Relaxed structures: WVS4

The amount of Br in WVS4 was varied, by putting it in place of one S atom (next to 3 V) in cells of 24 and 6 atoms. In each cell the atoms and the lattice relaxed.

Br substituting for S (next to 3 V) in WVS4 (P-6m2), 6.25% Br, spin-polarized, relaxed in PBE+D3(BJ) (VASP):
{"group": "P3m1", "cell": {"a": 6.301, "c": 11.993}, "sites": [["Br", "1b", "1/3", "2/3", 0.3652], ["S", "1a", 0, 0, 0.1292], ["S", "1a", 0, 0, 0.8661], ["S", "1b", "1/3", "2/3", 0.6182], ["S", "3d", 0.0005, 0.5002, 0.8662], ["S", "3d", 0.3319, 0.1659, 0.3804], ["S", "3d", 0.3335, 0.1667, 0.6287], ["S", "3d", 0.5006, 0.0012, 0.1287], ["V", "1a", 0, 0, 0.5058], ["V", "3d", 0.5085, 0.017, 0.5045], ["W", "1b", "1/3", "2/3", 0.9978], ["W", "3d", 0.3331, 0.1665, 0.9974]]}

Br substituting for S (next to 3 V) in WVS4 (P-6m2), 25% Br, spin-polarized, relaxed in PBE+D3(BJ) (VASP):
6
Lattice="3.1758 0 0 -1.5879 2.7503 0 0 0 12.2458" pbc="T T T"
S 0 1.834 1.505
Br 0 0 4.562
V 0 1.834 6.273
S 0 0 7.718
S 0 1.834 10.616
W 0 0 12.186
